Magnetic moments of Ca4Ni5As5 (Cmcm)

The starting structure is that of Ca4Pd5P5 (Cmcm), with Pd replaced by Ni, and P replaced by As.

Method
VASP relaxed the atoms and the lattice in PBE, with PBE PAW potentials (Ca_pv, Ni_pv, As), a 520 eV cutoff, Gaussian smearing of 0.1 eV and 6×3×6 k-points along the computed cell's own vectors. The spins are collinear and spin–orbit coupling is left out, so no moment has an orbital part. An atom's moment is the part within a sphere round it, so the atoms' moments needn't add up to the cell's.

Computing times, on virtual CPUs of a shared Intel Xeon server
Method | k-points | Work | Runs | Total CPU time
PBE (VASP) | 6×3×6 | 1 cell of 28 atoms, relaxed | 4 | 24 h
A total includes any relaxation, mostly from another method's geometry, and further runs for band edges, spin states, other properties or references, whose cells and meshes can differ.

The PBE formation energy is against the pure elements, each relaxed by the same method, and has no fitted corrections. In a test on known compounds, such values lay typically 0.05 eV per atom from measured enthalpies, and over 0.18 in one case of ten. It doesn't show whether the crystal is stable against other compounds.

Results
Net spin moment of the 28-atom cell: PBE gives 0.02 μB
Formation energy: PBE gives −0.744 eV/atom
Volume: PBE gives 18.32 Å³ per atom

In PBE the state given has no atom with a moment of 0.1 μB or more, and no gap or one of under 0.1 eV. Its spins started with sizes of 1.5 μB on Ni. The crystal was first relaxed from a start with parallel spins, and two other patterns of signs were then tried at that geometry. Both ended with much the same moments as the first. An order that wasn't tried may lie lower. The relaxation kept the symmetry of the atoms and their starting spins. Any distortions of under 0.02 Å were then averaged out.

Structure
The crystal is orthorhombic, Cmcm (No. 63), with a = 4.040 Å, b = 31.161 Å, c = 8.149 Å. These and the sites are of the conventional cell, and the computed one has 28 atoms.

Element | Site | Position | Spin moment in PBE (μB)
Ca | 8f | 0, 0.1930, 0.5004 | 0.00
Ca | 8f | 0, 0.5784, 0.0034 | 0.00
Ni | 4c | 0, 0.7315, 1/4 | 0.00
Ni | 4a | 0, 0, 0 | 0.00
Ni | 4c | 0, 0.1193, 3/4 | 0.00
Ni | 4c | 0, 0.1193, 1/4 | 0.00
Ni | 4c | 0, 0.4998, 1/4 | 0.00
As | 4c | 0, 0.2652, 1/4 | 0.00
As | 4c | 0, 0.0453, 1/4 | 0.00
As | 4c | 0, 0.0454, 3/4 | 0.00
As | 4c | 0, 0.3487, 1/4 | 0.00
As | 4c | 0, 0.6561, 1/4 | 0.00